Computed properties of Bi2SbGaS6 (R3m)

This crystal was modelled from Bi2SbGaTe6 (R3m; itself made from Bi2Te3 by substitution) by replacing Te by S.

r2SCAN+D3(BJ): meta-GGA DFT (our DFT code), gave the structure
HSE06+D3(BJ): hybrid DFT (our DFT code), at the r2SCAN+D3(BJ) geometry
rVV10: plane-wave DFT (our DFT code), relaxed for itself

Computing times, on virtual CPUs of a shared AMD EPYC server
Method | k-points | One run
r2SCAN+D3(BJ) (our DFT code) | 10×10×10 | 4.9 min on 1 CPU
r2SCAN+D3(BJ) (VASP) | 10×10×10 | not given
rVV10 (our DFT code) | 10×10×10 | 2.7 min on 1 CPU
MVS (VASP) | 10×10×10 | not given
r2SCAN+D3(BJ)-ATM (our DFT code) | 10×10×10 | 2.5 min on 1 CPU
HSE06+D3(BJ) (our DFT code) | 5×5×5 | 59 s on 4 CPUs
HISS+SOC (our DFT code) | 5×5×5 | 3.8 min on 16 CPUs
One run is the wall time to compute the 10-atom cell from scratch, at fixed geometry with those k-points, plus any analysis of its bands, orbitals and charges, which differs between methods.

A machine-learned potential finds that this structure, once disturbed, distorts and gains at least 17 meV per atom. Spin-orbit coupling is left out of the properties listed below, though the crystal holds Bi and Sb. The formation energy's elemental references include the S8 molecule.

The crystal is trigonal (R3m). Its primitive cell in JSON:
{"lattice_angstrom": [[-3.8564, 0.0, 0.0], [1.9282, -3.3398, 0.0], [1.9282, 1.1133, 18.4094]], "species": ["Ga", "Sb", "S", "S", "S", "S", "S", "S", "Bi", "Bi"], "fractional": [[0.3986, 0.6993, 0.0979], [0.6103, 0.3052, 0.9155], [0.2258, 0.6129, 0.8387], [0.0075, 0.0037, 0.0112], [0.7891, 0.8945, 0.6836], [0.2068, 0.1034, 0.3101], [0.9981, 0.499, 0.4971], [0.7683, 0.3841, 0.1524], [0.5948, 0.7974, 0.3922], [0.4008, 0.2004, 0.6012]]}

Property | r2SCAN+D3(BJ) | HSE06+D3(BJ) | rVV10
Band gap (eV) | 0.85 | 1.14 | 0.49
Formation energy (eV/atom) | −0.466 | n/a | −0.458
Volume per atom (Å³) | 23.71 | n/a | 24.56
Harmonic-mean hole mass (m_e) | 1.05 | n/a | 0.80

In r2SCAN+D3(BJ) the gap is nearly direct; the valence edge is mainly S p.